Relaxed structures: NaAg4Br5

Biaxial strain was applied to NaAg4Br5 in the (001) plane. Positive strain is tensile. Indices refer to the conventional cell of the ordered crystal (C2/m). On the cubic axes of the simpler crystal in which Na and Ag aren't told apart, (001) is of the type {311}. The atoms and the rest of the lattice relaxed, so that the only stress is the imposed one.

NaAg4Br5 (C2/m), +0.8% biaxial strain in the (001) plane, relaxed in PBE (VASP):
{"group": "C2/m", "cell": {"a": 13.839, "b": 4.21, "c": 10.087, "beta": 119.76}, "sites": [["Ag", "4i", 0.0965, 0.5, 0.8966], ["Ag", "4i", 0.2028, 0, 0.2968], ["Br", "2a", 0, 0, 0], ["Br", "4i", 0.1036, 0.5, 0.3958], ["Br", "4i", 0.2041, 0, 0.8073], ["Na", "2c", 0, 0, 0.5]]}

NaAg4Br5 (C2/m), +1.6% biaxial strain in the (001) plane, relaxed in PBE (VASP):
{"group": "C2/m", "cell": {"a": 13.949, "b": 4.244, "c": 10.041, "beta": 120.19}, "sites": [["Ag", "4i", 0.0965, 0.5, 0.8967], ["Ag", "4i", 0.2029, 0, 0.2964], ["Br", "2a", 0, 0, 0], ["Br", "4i", 0.1034, 0.5, 0.3958], ["Br", "4i", 0.2048, 0, 0.8078], ["Na", "2c", 0, 0, 0.5]]}

NaAg4Br5 (C2/m), +2.4% biaxial strain in the (001) plane, relaxed in PBE (VASP):
{"group": "C2/m", "cell": {"a": 14.059, "b": 4.277, "c": 10.005, "beta": 120.69}, "sites": [["Ag", "4i", 0.0963, 0.5, 0.8968], ["Ag", "4i", 0.2031, 0, 0.296], ["Br", "2a", 0, 0, 0], ["Br", "4i", 0.103, 0.5, 0.3957], ["Br", "4i", 0.2057, 0, 0.8083], ["Na", "2c", 0, 0, 0.5]]}

NaAg4Br5 (C2/m), +2.4% biaxial strain in the (001) plane, other dimensions held, relaxed in PBE (VASP):
{"group": "C2/m", "cell": {"a": 14.059, "b": 4.277, "c": 10.204, "beta": 119.98}, "sites": [["Ag", "4i", 0.0963, 0.5, 0.8977], ["Ag", "4i", 0.2026, 0, 0.296], ["Br", "2a", 0, 0, 0], ["Br", "4i", 0.1032, 0.5, 0.3939], ["Br", "4i", 0.2058, 0, 0.8082], ["Na", "2c", 0, 0, 0.5]]}
